Computed properties of Y6GaSb2 (P-62m)

The starting structure is a calculated one from the Alexandria database (agm002213773).

VASP relaxed the cell in r2SCAN, with PBE PAW potentials (Ga_d, Y_sv, Sb), a 450 eV cutoff, Gaussian smearing of 0.1 eV. That geometry also served for SG4 (VASP). A copy was also relaxed with PBEsol (GPAW) and the machine-learned potential PET-OMat-S.

Computing times, on virtual CPUs of a shared Intel Xeon server
Method | k-points | One run
r2SCAN (VASP) | 5×5×7 | not given
r2SCAN (GPAW) | 5×5×7 | 13 min on 8 CPUs
PBEsol (GPAW) | 5×5×7 | 4 min on 2 CPUs
SG4 (VASP) | 5×5×7 | not given
PET-OMat-S | n/a | under 1 s on 1 CPU
One run is the wall time to compute the 9-atom cell from scratch, at fixed geometry with those k-points, plus any analysis of its bands, orbitals and charges, which differs between methods.

SG4 is a GGA for solids, built on the semiclassical atom's expansion to fourth order. The density of states is a broadened average over interpolated bands, and can be 20% or more from the value at the Fermi level itself.

Hexagonal, P-62m (No. 189), with a = 8.229 Å, c = 4.303 Å
Ga 1a (0, 0, 0)
Y 3f (0, 0.6023, 0), 3g (0, 0.2505, 1/2)
Sb 2d (1/3, 2/3, 1/2)

Property | Method and value
Formation energy (eV/atom) | r2SCAN gives −0.819, PBEsol gives −0.740, PET-OMat-S gives −0.707
Volume per atom (Å³) | r2SCAN gives 28.04, PBEsol gives 26.73, PET-OMat-S gives 27.93
Bulk modulus (GPa) | PBEsol gives 64, PET-OMat-S gives 59
Density of states at E_F (states/eV per atom) | r2SCAN gives 1.39, PBEsol gives 1.69, SG4 gives 1.64
Shear modulus (GPa) | PBEsol gives 34, PET-OMat-S gives 31
Debye temperature from elasticity (K) | PBEsol gives 266, PET-OMat-S gives 259
Highest phonon at Γ (cm⁻¹) | PBEsol gives 188, PET-OMat-S gives 192

It has no band gap in r2SCAN, and the states at the Fermi level are mainly Y d.

At 0 K, PBEsol finds no imaginary vibration at the zone centre.